Relaxed structures: Cs2PbBr4

Biaxial strain was applied to Cs2PbBr4 in the (010) plane. Positive strain is tensile. Indices refer to the conventional cell of the ordered crystal (C2/m). The atoms and the rest of the lattice relaxed, so that the only stress is the imposed one.

Cs2PbBr4 (C2/m), relaxed in r2SCAN+rVV10:
{"group": "C2/m", "cell": {"a": 13.639, "b": 4.588, "c": 9.523, "beta": 114.36}, "sites": [["Br", "4i", 0.0635, 0, 0.343], ["Br", "4i", 0.1582, 0.5, 0.0521], ["Cs", "4i", 0.1578, 0.5, 0.669], ["Pb", "2a", 0, 0, 0]]}

Cs2PbBr4 (C2/m), -2% biaxial strain in the (010) plane, relaxed in r2SCAN:
{"group": "C2/m", "cell": {"a": 13.729, "b": 4.717, "c": 9.41, "beta": 114.76}, "sites": [["Br", "4i", 0.0634, 0, 0.346], ["Br", "4i", 0.1555, 0.5, 0.0541], ["Cs", "4i", 0.1584, 0.5, 0.6702], ["Pb", "2a", 0, 0, 0]]}

Cs2PbBr4 (C2/m), -2% biaxial strain in the (010) plane, relaxed in PBEsol:
{"group": "C2/m", "cell": {"a": 13.449, "b": 4.655, "c": 9.252, "beta": 114.43}, "sites": [["Br", "4i", 0.0631, 0, 0.3478], ["Br", "4i", 0.1572, 0.5, 0.0543], ["Cs", "4i", 0.1586, 0.5, 0.67], ["Pb", "2a", 0, 0, 0]]}

Cs2PbBr4 (C2/m), -2% biaxial strain in the (010) plane, relaxed in r2SCAN+rVV10:
{"group": "C2/m", "cell": {"a": 13.366, "b": 4.679, "c": 9.333, "beta": 114.36}, "sites": [["Br", "4i", 0.065, 0, 0.347], ["Br", "4i", 0.1586, 0.5, 0.0551], ["Cs", "4i", 0.1576, 0.5, 0.6687], ["Pb", "2a", 0, 0, 0]]}

Cs2PbBr4 (C2/m), -1% biaxial strain in the (010) plane, relaxed in r2SCAN:
{"group": "C2/m", "cell": {"a": 13.869, "b": 4.673, "c": 9.506, "beta": 114.76}, "sites": [["Br", "4i", 0.0625, 0, 0.3439], ["Br", "4i", 0.1553, 0.5, 0.0528], ["Cs", "4i", 0.1583, 0.5, 0.6705], ["Pb", "2a", 0, 0, 0]]}

Cs2PbBr4 (C2/m), -1% biaxial strain in the (010) plane, relaxed in PBEsol:
{"group": "C2/m", "cell": {"a": 13.586, "b": 4.612, "c": 9.347, "beta": 114.43}, "sites": [["Br", "4i", 0.062, 0, 0.3456], ["Br", "4i", 0.1571, 0.5, 0.0531], ["Cs", "4i", 0.1584, 0.5, 0.6703], ["Pb", "2a", 0, 0, 0]]}

Cs2PbBr4 (C2/m), -1% biaxial strain in the (010) plane, relaxed in r2SCAN+rVV10:
{"group": "C2/m", "cell": {"a": 13.503, "b": 4.632, "c": 9.428, "beta": 114.36}, "sites": [["Br", "4i", 0.0643, 0, 0.3449], ["Br", "4i", 0.1584, 0.5, 0.0534], ["Cs", "4i", 0.1577, 0.5, 0.6688], ["Pb", "2a", 0, 0, 0]]}

Cs2PbBr4 (C2/m), +1% biaxial strain in the (010) plane, relaxed in r2SCAN:
{"group": "C2/m", "cell": {"a": 14.15, "b": 4.594, "c": 9.698, "beta": 114.76}, "sites": [["Br", "4i", 0.0601, 0, 0.3398], ["Br", "4i", 0.1549, 0.5, 0.0513], ["Cs", "4i", 0.1575, 0.5, 0.6714], ["Pb", "2a", 0, 0, 0]]}

Cs2PbBr4 (C2/m), +1% biaxial strain in the (010) plane, relaxed in PBEsol:
{"group": "C2/m", "cell": {"a": 13.861, "b": 4.533, "c": 9.535, "beta": 114.43}, "sites": [["Br", "4i", 0.0596, 0, 0.3413], ["Br", "4i", 0.1568, 0.5, 0.0517], ["Cs", "4i", 0.1574, 0.5, 0.6712], ["Pb", "2a", 0, 0, 0]]}

Cs2PbBr4 (C2/m), +1% biaxial strain in the (010) plane, relaxed in r2SCAN+rVV10:
{"group": "C2/m", "cell": {"a": 13.776, "b": 4.545, "c": 9.618, "beta": 114.36}, "sites": [["Br", "4i", 0.0627, 0, 0.341], ["Br", "4i", 0.158, 0.5, 0.051], ["Cs", "4i", 0.1577, 0.5, 0.6693], ["Pb", "2a", 0, 0, 0]]}

Cs2PbBr4 (C2/m), +2% biaxial strain in the (010) plane, relaxed in r2SCAN:
{"group": "C2/m", "cell": {"a": 14.29, "b": 4.559, "c": 9.794, "beta": 114.76}, "sites": [["Br", "4i", 0.0587, 0, 0.3376], ["Br", "4i", 0.1547, 0.5, 0.0511], ["Cs", "4i", 0.1568, 0.5, 0.6721], ["Pb", "2a", 0, 0, 0]]}

Cs2PbBr4 (C2/m), +2% biaxial strain in the (010) plane, relaxed in PBEsol:
{"group": "C2/m", "cell": {"a": 13.998, "b": 4.498, "c": 9.63, "beta": 114.43}, "sites": [["Br", "4i", 0.0579, 0, 0.339], ["Br", "4i", 0.1566, 0.5, 0.0516], ["Cs", "4i", 0.1565, 0.5, 0.672], ["Pb", "2a", 0, 0, 0]]}

Cs2PbBr4 (C2/m), +2% biaxial strain in the (010) plane, relaxed in r2SCAN+rVV10:
{"group": "C2/m", "cell": {"a": 13.912, "b": 4.506, "c": 9.713, "beta": 114.36}, "sites": [["Br", "4i", 0.0619, 0, 0.3391], ["Br", "4i", 0.1578, 0.5, 0.0501], ["Cs", "4i", 0.1575, 0.5, 0.6697], ["Pb", "2a", 0, 0, 0]]}

Cs2PbBr4 (C2/m), +2% biaxial strain in the (010) plane, other dimensions held, relaxed in r2SCAN:
{"group": "C2/m", "cell": {"a": 14.29, "b": 4.632, "c": 9.794, "beta": 114.76}, "sites": [["Br", "4i", 0.0579, 0, 0.3374], ["Br", "4i", 0.1536, 0.5, 0.0519], ["Cs", "4i", 0.157, 0.5, 0.6731], ["Pb", "2a", 0, 0, 0]]}

Cs2PbBr4 (C2/m), +2% biaxial strain in the (010) plane, other dimensions held, relaxed in PBEsol:
{"group": "C2/m", "cell": {"a": 13.998, "b": 4.571, "c": 9.63, "beta": 114.43}, "sites": [["Br", "4i", 0.0571, 0, 0.3388], ["Br", "4i", 0.1553, 0.5, 0.0524], ["Cs", "4i", 0.1567, 0.5, 0.6732], ["Pb", "2a", 0, 0, 0]]}

Cs2PbBr4 (C2/m), +2% biaxial strain in the (010) plane, other dimensions held, relaxed in r2SCAN+rVV10:
{"group": "C2/m", "cell": {"a": 13.912, "b": 4.587, "c": 9.713, "beta": 114.36}, "sites": [["Br", "4i", 0.0611, 0, 0.3391], ["Br", "4i", 0.1565, 0.5, 0.0508], ["Cs", "4i", 0.1578, 0.5, 0.6707], ["Pb", "2a", 0, 0, 0]]}
